CoSiPt4 (Cmmm)

This crystal was derived from RhPt2 (I4/mmm) by making a 1 + 1 superlattice of Rh and Co (110) planes ({100} on the underlying cubic axes), then replacing Rh by Si.

How was it computed?
We optimised the atoms and lattice with plane-wave PBEsol in VASP, keeping the symmetry. We then ran AM05 (Quantum ESPRESSO) on the result. For comparison we relaxed it with TM (VASP).

Computing times, on virtual CPUs of a shared Intel Xeon server
Method | k-points | One run
PBEsol (VASP) | 10×10×10 | not given
AM05 (Quantum ESPRESSO) | 10×10×10 | 3.6 min on 12 CPUs
TM (VASP) | 10×10×10 | not given
PBEsol+DMFT (w2dynamics) | 10×10×10 | not given
One run is the wall time to compute the 6-atom cell from scratch, at fixed geometry with those k-points, plus any analysis of its bands, orbitals and charges, which differs between methods. DMFT's k-points and times are for primitive cells, which can have fewer atoms, and one run covers its bands and all the iterations of its loop.

The anisotropy is the energy with the spins across an axis, as a mean over such directions, less that with them along it. Here that axis is the orthorhombic axis of 11.01 Å. It is the spin-orbit part alone, with no dipolar or shape energy, for a perfectly ordered crystal at 0 K, from the magnetic force theorem on a finer k-mesh than the one listed (in the first method, 17×17×17). In tests on 17 metals, PBEsol gave the measured sign for 16, but came within a factor of two for only 10. TM is Tao and Mo's meta-GGA, which comes from an expansion of the density matrix. Bulk CoSiPt4 was computed with parallel spins. At its relaxed geometry under PBEsol, the lower of two antiparallel starts ends about 25 meV per magnetic atom higher, and no other order was tried.

Where are the atoms?
data_CoSiPt4
_symmetry_space_group_name_H-M 'Cmmm'
_symmetry_Int_Tables_number 65
_cell_length_a 3.902
_cell_length_b 11.014
_cell_length_c 3.833
_cell_angle_alpha 90
_cell_angle_beta 90
_cell_angle_gamma 90
loop_
_atom_site_label
_atom_site_fract_x
_atom_site_fract_y
_atom_site_fract_z
Co1 0 0 0
Si1 0 0.5 0.5
Pt1 0 0.3473 0
Pt2 0 0.1538 0.5

What does the calculation predict?
Formation energy (eV/atom): PBEsol gives −0.337, TM gives −0.380
Spin moment per atom (μB): PBEsol gives 0.33, TM gives 0.36, AM05 gives 0.31
Volume per atom (Å³): PBEsol gives 13.72, TM gives 13.80
Magnetocrystalline anisotropy (positive for an easy axis), in meV/atom: PBEsol gives −0.846

It has no band gap in PBEsol, and the states at the Fermi level are mainly Pt d and Co d. Dynamical mean-field theory (PBEsol+DMFT in w2dynamics; U = 7.3 eV and J = 0.88 eV on Co d) describes the paramagnet at 600 K. Such results depend on U and J. The paramagnet is a metal whose quasiparticles are damped, so its mass enhancement is rough. It has a mass enhancement of 2.2 and unscreened d moments of up to 1.0 μB.